Relaxed structures: AgNCO

In AgNCO, one O atom in 8 was replaced by H or Br. All runs used one cell of 32 atoms, in which the atoms and the lattice relaxed.

H substituting for O in AgNCO (P21/m), 1 in 8, relaxed in r2SCAN+D3(BJ) (VASP):
32
Lattice="-5.2726 -5.4986 0 -1.7867 5.5299 -5.7521 1.7867 -5.5299 -5.7521" pbc="T T T"
C -5.33 -3.877 -10.066
N -1.716 -2.598 -10.066
O -1.761 -1.358 -10.066
Ag -4.946 -5.542 -8.704
Ag -2.029 -5.422 -8.696
Ag -3.491 0.058 -8.617
C -1.854 -7.003 -7.262
O 0.077 -4.094 -7.276
N 0.088 -2.851 -7.304
C 0.1 -1.669 -7.338
O -3.616 -3.899 -7.058
N -3.623 -2.656 -7.095
C -3.641 -1.473 -7.118
O -1.71 1.436 -7.104
N -1.698 2.679 -7.076
C -1.687 3.86 -7.043
Ag -1.704 -5.472 -5.763
Ag -0.096 -0.137 -5.799
Ag -6.733 -0.012 -5.676
Ag -3.815 0.108 -5.684
N -3.542 -8.228 -4.314
O -3.565 -6.983 -4.314
C -5.274 -4.06 -4.314
C -1.716 -3.873 -4.314
N -5.17 -2.897 -4.314
N -1.763 -2.696 -4.314
H -5.148 -1.869 -4.314
O -1.813 -1.451 -4.314
C -3.425 1.754 -4.314
Ag -0.096 -0.137 -2.829
O -3.616 -3.899 -1.57
N -3.623 -2.656 -1.533

H substituting for O in AgNCO (P21/m), 1 in 8, relaxed in rev-vdW-DF2 (VASP):
32
Lattice="-5.3953 -5.5085 0 -1.8619 5.5722 -5.774 1.8619 -5.5722 -5.774" pbc="T T T"
C -5.406 -3.908 -10.105
N -1.799 -2.613 -10.105
O -1.821 -1.37 -10.105
Ag -5.049 -5.553 -8.734
Ag -2.082 -5.436 -8.725
Ag -3.588 0.079 -8.645
N 0.127 -2.851 -7.352
C 0.139 -1.662 -7.372
C -1.894 -7.007 -7.297
O 0.112 -4.096 -7.326
O -3.694 -3.87 -7.076
N -3.72 -2.625 -7.115
C -3.756 -1.435 -7.138
O -1.75 1.476 -7.109
N -1.735 2.721 -7.084
C -1.723 3.91 -7.063
Ag -1.726 -5.493 -5.79
Ag -0.089 -0.157 -5.82
Ag -6.91 0.02 -5.702
Ag -3.944 0.137 -5.71
N -3.584 -8.295 -4.331
O -3.643 -7.049 -4.331
C -5.413 -4.095 -4.331
C -1.725 -3.915 -4.331
N -5.326 -2.923 -4.331
N -1.784 -2.73 -4.331
H -5.309 -1.888 -4.331
O -1.842 -1.483 -4.331
C -3.613 1.773 -4.331
Ag -0.089 -0.157 -2.841
O -3.694 -3.87 -1.585
N -3.72 -2.625 -1.546

H substituting for O in AgNCO (P21/m), 1 in 8, relaxed in BEEF-vdW (VASP) (doubtful: it relaxed to a cell whose proportions differ from the given one's by over 8%):
32
Lattice="-6.0595 -5.5438 0 -2.0853 5.6061 -5.9927 2.0853 -5.6061 -5.9927" pbc="T T T"
C -5.998 -3.921 -10.487
N -2.08 -2.612 -10.487
O -2.064 -1.373 -10.487
Ag -5.581 -5.577 -9.082
Ag -2.447 -5.447 -9.069
Ag -4.018 0.087 -8.961
O 0.172 -4.097 -7.673
N 0.204 -2.858 -7.68
C 0.235 -1.668 -7.687
C -2.181 -7.011 -7.58
N -4.222 -2.593 -7.36
C -4.267 -1.405 -7.401
O -4.188 -3.833 -7.299
O -1.914 1.51 -7.309
N -1.881 2.748 -7.302
C -1.851 3.938 -7.294
Ag -1.933 -5.519 -6.02
Ag -0.089 -0.234 -6.049
Ag -7.666 0.029 -5.899
Ag -4.532 0.159 -5.913
N -4.009 -8.345 -4.495
O -4.12 -7.108 -4.495
C -6.116 -4.199 -4.495
C -1.9 -3.959 -4.495
N -6.054 -3.03 -4.495
N -1.947 -2.774 -4.495
H -6.037 -2.012 -4.495
O -1.988 -1.532 -4.495
C -4.155 1.807 -4.495
Ag -0.089 -0.234 -2.94
O -4.188 -3.833 -1.69
N -4.222 -2.593 -1.629

Br substituting for O in AgNCO (P21/m), 1 in 8, spin-polarized, relaxed in r2SCAN+D3(BJ) (VASP):
32
Lattice="-5.7908 -6.2185 0 -1.3841 5.5289 -5.8828 1.3841 -5.5289 -5.8828" pbc="T T T"
C -6.035 -5.013 -10.295
C -2.112 -3.985 -10.295
N -2.044 -2.811 -10.295
O -1.958 -1.574 -10.295
Ag -2.144 -5.541 -8.79
Ag -0.173 -0.39 -8.791
C -3.781 -1.483 -7.554
O -3.97 -3.886 -7.488
N -3.855 -2.664 -7.537
O -0.383 -4.397 -7.424
N -0.211 -3.164 -7.408
C -0.032 -2 -7.391
O -1.767 1.132 -7.283
N -1.595 2.365 -7.299
C -1.416 3.529 -7.316
C -2.397 -7.012 -7.153
Ag -5.269 -6.709 -5.97
Ag -3.528 -0.012 -5.917
Ag -1.557 5.139 -5.916
Ag -2.483 -5.388 -5.812
N -4.238 -9.435 -4.412
O -3.829 -8.268 -4.412
C -5.546 -5.254 -4.412
N -6.235 -4.304 -4.412
C -2.163 -3.819 -4.412
N -1.854 -2.683 -4.412
Br -4.933 -1.746 -4.412
O -1.569 -1.478 -4.412
Ag -2.483 -5.388 -3.012
Ag -5.269 -6.709 -2.854
O -3.97 -3.886 -1.336
N -3.855 -2.664 -1.288
